Relaxed structures: Ta2NbRu

One point defect at a time was put into Ta2NbRu: Nb vacancy; Ru vacancy; Ta vacancy. The perfect cell has 32 atoms. Its lattice was held, and the atoms relaxed.

Ta2NbRu (Fm-3m), relaxed in r2SCAN:
{"group": "Fm-3m", "cell": {"a": 6.423}, "sites": [["Nb", "4a", 0, 0, 0], ["Ru", "4b", 0, 0, 0.5], ["Ta", "8c", 0.25, 0.25, 0.25]]}

Ta2NbRu (Fm-3m), relaxed in PBEsol:
{"group": "Fm-3m", "cell": {"a": 6.383}, "sites": [["Nb", "4a", 0, 0, 0], ["Ru", "4b", 0, 0, 0.5], ["Ta", "8c", 0.25, 0.25, 0.25]]}

Ta2NbRu (Fm-3m), relaxed in r2SCAN+SOC:
{"group": "Fm-3m", "cell": {"a": 6.423}, "sites": [["Nb", "4a", 0, 0, 0], ["Ru", "4b", 0, 0, 0.5], ["Ta", "8c", 0.25, 0.25, 0.25]]}

A neutral Nb vacancy in Ta2NbRu (Fm-3m), 32-atom cell, relaxed in r2SCAN:
{"group": "Fm-3m", "cell": {"a": 12.846}, "sites": [["Nb", "4b", 0, 0, 0.5], ["Nb", "24d", 0, 0.25, 0.25], ["Ru", "8c", 0.25, 0.25, 0.25], ["Ru", "24e", 0, 0, 0.2477], ["Ta", "32f", 0.1219, 0.1219, 0.1219], ["Ta", "32f", 0.1259, 0.1259, 0.3741]]}

A neutral Nb vacancy in Ta2NbRu (Fm-3m), 32-atom cell, relaxed in PBEsol:
{"group": "Fm-3m", "cell": {"a": 12.767}, "sites": [["Nb", "4b", 0, 0, 0.5], ["Nb", "24d", 0, 0.25, 0.25], ["Ru", "8c", 0.25, 0.25, 0.25], ["Ru", "24e", 0, 0, 0.2484], ["Ta", "32f", 0.122, 0.122, 0.122], ["Ta", "32f", 0.1259, 0.1259, 0.3741]]}

A neutral Nb vacancy in Ta2NbRu (Fm-3m), 32-atom cell, relaxed in r2SCAN+SOC:
{"group": "Fm-3m", "cell": {"a": 12.845}, "sites": [["Nb", "4b", 0, 0, 0.5], ["Nb", "24d", 0, 0.25, 0.25], ["Ru", "8c", 0.25, 0.25, 0.25], ["Ru", "24e", 0, 0, 0.2477], ["Ta", "32f", 0.1219, 0.1219, 0.1219], ["Ta", "32f", 0.126, 0.126, 0.374]]}

A neutral Ru vacancy in Ta2NbRu (Fm-3m), 32-atom cell, relaxed in r2SCAN:
{"group": "Fm-3m", "cell": {"a": 12.846}, "sites": [["Nb", "8c", 0.25, 0.25, 0.25], ["Nb", "24e", 0, 0, 0.2502], ["Ru", "4a", 0, 0, 0], ["Ru", "24d", 0, 0.25, 0.25], ["Ta", "32f", 0.1248, 0.1248, 0.3752], ["Ta", "32f", 0.1254, 0.1254, 0.1254]]}

A neutral Ru vacancy in Ta2NbRu (Fm-3m), 32-atom cell, relaxed in PBEsol:
{"group": "Fm-3m", "cell": {"a": 12.767}, "sites": [["Nb", "8c", 0.25, 0.25, 0.25], ["Nb", "24e", 0, 0, 0.2501], ["Ru", "4a", 0, 0, 0], ["Ru", "24d", 0, 0.25, 0.25], ["Ta", "32f", 0.1247, 0.1247, 0.3753], ["Ta", "32f", 0.1254, 0.1254, 0.1254]]}

A neutral Ru vacancy in Ta2NbRu (Fm-3m), 32-atom cell, relaxed in r2SCAN+SOC:
{"group": "Fm-3m", "cell": {"a": 12.845}, "sites": [["Nb", "8c", 0.25, 0.25, 0.25], ["Nb", "24e", 0, 0, 0.2503], ["Ru", "4a", 0, 0, 0], ["Ru", "24d", 0, 0.25, 0.25], ["Ta", "32f", 0.1248, 0.1248, 0.3752], ["Ta", "32f", 0.1254, 0.1254, 0.1254]]}

A neutral Ta vacancy in Ta2NbRu (Fm-3m), 32-atom cell, relaxed in r2SCAN:
{"group": "F-43m", "cell": {"a": 12.846}, "sites": [["Nb", "16e", 0.1159, 0.1159, 0.1159], ["Nb", "16e", 0.124, 0.124, 0.624], ["Ru", "16e", 0.128, 0.128, 0.372], ["Ru", "16e", 0.1287, 0.1287, 0.8713], ["Ta", "4b", 0, 0, 0.5], ["Ta", "4c", 0.25, 0.25, 0.25], ["Ta", "4d", 0.25, 0.25, 0.75], ["Ta", "24f", 0, 0, 0.252], ["Ta", "24g", 0.0011, 0.25, 0.25]]}

A neutral Ta vacancy in Ta2NbRu (Fm-3m), 32-atom cell, relaxed in PBEsol:
{"group": "F-43m", "cell": {"a": 12.767}, "sites": [["Nb", "16e", 0.1166, 0.1166, 0.1166], ["Nb", "16e", 0.1242, 0.1242, 0.6242], ["Ru", "16e", 0.1276, 0.1276, 0.3724], ["Ru", "16e", 0.1282, 0.1282, 0.8718], ["Ta", "4b", 0, 0, 0.5], ["Ta", "4c", 0.25, 0.25, 0.25], ["Ta", "4d", 0.25, 0.25, 0.75], ["Ta", "24f", 0, 0, 0.2517], ["Ta", "24g", 0.001, 0.25, 0.25]]}

A neutral Ta vacancy in Ta2NbRu (Fm-3m), 32-atom cell, relaxed in r2SCAN+SOC:
{"group": "F-43m", "cell": {"a": 12.845}, "sites": [["Nb", "16e", 0.1159, 0.1159, 0.1159], ["Nb", "16e", 0.124, 0.124, 0.624], ["Ru", "16e", 0.128, 0.128, 0.372], ["Ru", "16e", 0.1287, 0.1287, 0.8713], ["Ta", "4b", 0, 0, 0.5], ["Ta", "4c", 0.25, 0.25, 0.25], ["Ta", "4d", 0.25, 0.25, 0.75], ["Ta", "24f", 0, 0, 0.2521], ["Ta", "24g", 0.0011, 0.25, 0.25]]}
